Relaxed structures: Ti5Sn3

In Ti5Sn3, one Sn atom in 12 was replaced by Be, Y or Lu. All runs used one cell of 32 atoms, in which the atoms and the lattice relaxed.

Ti5Sn3 (P63/mcm), relaxed in r2SCAN+SOC:
{"group": "P6_3/mcm", "cell": {"a": 8.038, "c": 5.425}, "sites": [["Sn", "6g", 0, 0.3913, 0.75], ["Ti", "4d", "1/3", "2/3", 0], ["Ti", "6g", 0, 0.2439, 0.25]]}

Be substituting for Sn in Ti5Sn3 (P63/mcm), 1 in 12, relaxed in r2SCAN:
{"group": "Amm2", "cell": {"a": 10.826, "b": 13.764, "c": 8.007}, "sites": [["Be", "2b", 0.5, 0, 0.6086], ["Sn", "2a", 0, 0, 0.6129], ["Sn", "4c", 0.248, 0, 0.3914], ["Sn", "4d", 0, 0.1964, 0.1997], ["Sn", "4e", 0.5, 0.1931, 0.1869], ["Sn", "8f", 0.2533, 0.1976, 0.8054], ["Ti", "2a", 0, 0, 0.2466], ["Ti", "2b", 0.5, 0, 0.2715], ["Ti", "4c", 0.2664, 0, 0.7489], ["Ti", "4d", 0, 0.1208, 0.8835], ["Ti", "4e", 0.5, 0.1104, 0.86], ["Ti", "8f", 0.1256, 0.1675, 0.5026], ["Ti", "8f", 0.2467, 0.1183, 0.1183], ["Ti", "8f", 0.3793, 0.1579, 0.5036]]}

Be substituting for Sn in Ti5Sn3 (P63/mcm), 1 in 12, relaxed in PBEsol:
{"group": "Amm2", "cell": {"a": 10.723, "b": 13.656, "c": 7.95}, "sites": [["Be", "2b", 0.5, 0, 0.6083], ["Sn", "2a", 0, 0, 0.6131], ["Sn", "4c", 0.2478, 0, 0.3915], ["Sn", "4d", 0, 0.1965, 0.2001], ["Sn", "4e", 0.5, 0.1931, 0.1869], ["Sn", "8f", 0.2535, 0.1979, 0.8052], ["Ti", "2a", 0, 0, 0.2471], ["Ti", "2b", 0.5, 0, 0.2707], ["Ti", "4c", 0.2664, 0, 0.7488], ["Ti", "4d", 0, 0.1207, 0.884], ["Ti", "4e", 0.5, 0.1103, 0.8603], ["Ti", "8f", 0.1257, 0.1676, 0.5028], ["Ti", "8f", 0.2467, 0.1177, 0.1177], ["Ti", "8f", 0.3797, 0.1578, 0.5037]]}

Be substituting for Sn in Ti5Sn3 (P63/mcm), 1 in 12, relaxed in HSE06:
{"group": "Amm2", "cell": {"a": 10.756, "b": 13.743, "c": 7.953}, "sites": [["Be", "2a", 0, 0, 0.6096], ["Sn", "2b", 0.5, 0, 0.6112], ["Sn", "4c", 0.2516, 0, 0.3925], ["Sn", "4d", 0, 0.1937, 0.1869], ["Sn", "4e", 0.5, 0.1964, 0.199], ["Sn", "8f", 0.2469, 0.1976, 0.8055], ["Ti", "2a", 0, 0, 0.2652], ["Ti", "2b", 0.5, 0, 0.2429], ["Ti", "4c", 0.2361, 0, 0.7544], ["Ti", "4d", 0, 0.1094, 0.8616], ["Ti", "4e", 0.5, 0.1203, 0.8828], ["Ti", "8f", 0.121, 0.1581, 0.5031], ["Ti", "8f", 0.2528, 0.1179, 0.1182], ["Ti", "8f", 0.3745, 0.1673, 0.5023]]}

Y substituting for Sn in Ti5Sn3 (P63/mcm), 1 in 12, relaxed in r2SCAN:
{"group": "Amm2", "cell": {"a": 10.842, "b": 14.106, "c": 8.033}, "sites": [["Sn", "2a", 0, 0, 0.609], ["Sn", "4c", 0.2549, 0, 0.3934], ["Sn", "4d", 0, 0.1955, 0.1954], ["Sn", "4e", 0.5, 0.197, 0.1965], ["Sn", "8f", 0.2482, 0.195, 0.806], ["Ti", "2a", 0, 0, 0.2452], ["Ti", "2b", 0.5, 0, 0.1907], ["Ti", "4c", 0.2479, 0, 0.7814], ["Ti", "4d", 0, 0.121, 0.8784], ["Ti", "4e", 0.5, 0.1161, 0.8784], ["Ti", "8f", 0.1235, 0.1655, 0.5004], ["Ti", "8f", 0.2497, 0.1243, 0.125], ["Ti", "8f", 0.3722, 0.1704, 0.4994], ["Y", "2b", 0.5, 0, 0.5853]]}

Y substituting for Sn in Ti5Sn3 (P63/mcm), 1 in 12, relaxed in PBEsol:
{"group": "Amm2", "cell": {"a": 10.733, "b": 14.013, "c": 7.952}, "sites": [["Sn", "2a", 0, 0, 0.6078], ["Sn", "4c", 0.2541, 0, 0.3939], ["Sn", "4d", 0, 0.1956, 0.1953], ["Sn", "4e", 0.5, 0.197, 0.1964], ["Sn", "8f", 0.2485, 0.1952, 0.8068], ["Ti", "2a", 0, 0, 0.2422], ["Ti", "2b", 0.5, 0, 0.1872], ["Ti", "4c", 0.2477, 0, 0.7806], ["Ti", "4d", 0, 0.121, 0.8779], ["Ti", "4e", 0.5, 0.1166, 0.8775], ["Ti", "8f", 0.1239, 0.1655, 0.5008], ["Ti", "8f", 0.25, 0.1241, 0.1258], ["Ti", "8f", 0.3726, 0.1694, 0.5004], ["Y", "2b", 0.5, 0, 0.5842]]}

Y substituting for Sn in Ti5Sn3 (P63/mcm), 1 in 12, relaxed in HSE06:
{"group": "Amm2", "cell": {"a": 10.788, "b": 13.986, "c": 8.04}, "sites": [["Sn", "2a", 0, 0, 0.6107], ["Sn", "4c", 0.2558, 0, 0.3932], ["Sn", "4d", 0, 0.1961, 0.1967], ["Sn", "4e", 0.5, 0.1973, 0.197], ["Sn", "8f", 0.2481, 0.1953, 0.805], ["Ti", "2a", 0, 0, 0.2488], ["Ti", "2b", 0.5, 0, 0.1924], ["Ti", "4c", 0.2492, 0, 0.7813], ["Ti", "4d", 0, 0.1193, 0.8821], ["Ti", "4e", 0.5, 0.1113, 0.8805], ["Ti", "8f", 0.1236, 0.1656, 0.5002], ["Ti", "8f", 0.2484, 0.1223, 0.1217], ["Ti", "8f", 0.372, 0.1714, 0.4991], ["Y", "2b", 0.5, 0, 0.5825]]}

Lu substituting for Sn in Ti5Sn3 (P63/mcm), 1 in 12, relaxed in r2SCAN:
{"group": "Amm2", "cell": {"a": 10.828, "b": 14.062, "c": 8.035}, "sites": [["Lu", "2b", 0.5, 0, 0.5894], ["Sn", "2a", 0, 0, 0.6106], ["Sn", "4c", 0.2566, 0, 0.3946], ["Sn", "4d", 0, 0.1955, 0.1957], ["Sn", "4e", 0.5, 0.1971, 0.1947], ["Sn", "8f", 0.2487, 0.1954, 0.8055], ["Ti", "2a", 0, 0, 0.2484], ["Ti", "2b", 0.5, 0, 0.2031], ["Ti", "4c", 0.2508, 0, 0.7774], ["Ti", "4d", 0, 0.1216, 0.8788], ["Ti", "4e", 0.5, 0.1141, 0.8769], ["Ti", "8f", 0.1236, 0.1655, 0.5002], ["Ti", "8f", 0.2492, 0.123, 0.1237], ["Ti", "8f", 0.3731, 0.1693, 0.4987]]}

Lu substituting for Sn in Ti5Sn3 (P63/mcm), 1 in 12, relaxed in PBEsol:
{"group": "Amm2", "cell": {"a": 10.717, "b": 13.968, "c": 7.959}, "sites": [["Lu", "2b", 0.5, 0, 0.5872], ["Sn", "2a", 0, 0, 0.6095], ["Sn", "4c", 0.2556, 0, 0.3946], ["Sn", "4d", 0, 0.1956, 0.1958], ["Sn", "4e", 0.5, 0.1974, 0.1949], ["Sn", "8f", 0.2491, 0.1955, 0.8063], ["Ti", "2a", 0, 0, 0.2458], ["Ti", "2b", 0.5, 0, 0.1985], ["Ti", "4c", 0.2507, 0, 0.7771], ["Ti", "4d", 0, 0.1215, 0.8785], ["Ti", "4e", 0.5, 0.1137, 0.8766], ["Ti", "8f", 0.124, 0.1656, 0.5006], ["Ti", "8f", 0.2495, 0.123, 0.1245], ["Ti", "8f", 0.3734, 0.1683, 0.4996]]}

Lu substituting for Sn in Ti5Sn3 (P63/mcm), 1 in 12, relaxed in r2SCAN+SOC:
{"group": "Amm2", "cell": {"a": 10.826, "b": 14.058, "c": 8.032}, "sites": [["Lu", "2b", 0.5, 0, 0.5896], ["Sn", "2a", 0, 0, 0.6107], ["Sn", "4c", 0.2567, 0, 0.3947], ["Sn", "4d", 0, 0.1955, 0.1957], ["Sn", "4e", 0.5, 0.197, 0.1944], ["Sn", "8f", 0.2487, 0.1954, 0.8056], ["Ti", "2a", 0, 0, 0.2484], ["Ti", "2b", 0.5, 0, 0.2044], ["Ti", "4c", 0.251, 0, 0.7769], ["Ti", "4d", 0, 0.1217, 0.8788], ["Ti", "4e", 0.5, 0.1142, 0.8764], ["Ti", "8f", 0.1237, 0.1655, 0.5003], ["Ti", "8f", 0.2491, 0.123, 0.1238], ["Ti", "8f", 0.3732, 0.1692, 0.4986]]}

Lu substituting for Sn in Ti5Sn3 (P63/mcm), 1 in 12, relaxed in HSE06:
{"group": "Amm2", "cell": {"a": 10.775, "b": 13.976, "c": 8.035}, "sites": [["Lu", "2b", 0.5, 0, 0.5907], ["Sn", "2a", 0, 0, 0.6109], ["Sn", "4c", 0.2573, 0, 0.3942], ["Sn", "4d", 0, 0.1961, 0.1963], ["Sn", "4e", 0.5, 0.1973, 0.1954], ["Sn", "8f", 0.2481, 0.1957, 0.8042], ["Ti", "2a", 0, 0, 0.2491], ["Ti", "2b", 0.5, 0, 0.2054], ["Ti", "4c", 0.25, 0, 0.78], ["Ti", "4d", 0, 0.1197, 0.8815], ["Ti", "4e", 0.5, 0.1129, 0.8796], ["Ti", "8f", 0.1237, 0.1653, 0.4997], ["Ti", "8f", 0.2487, 0.1217, 0.121], ["Ti", "8f", 0.373, 0.1707, 0.4976]]}
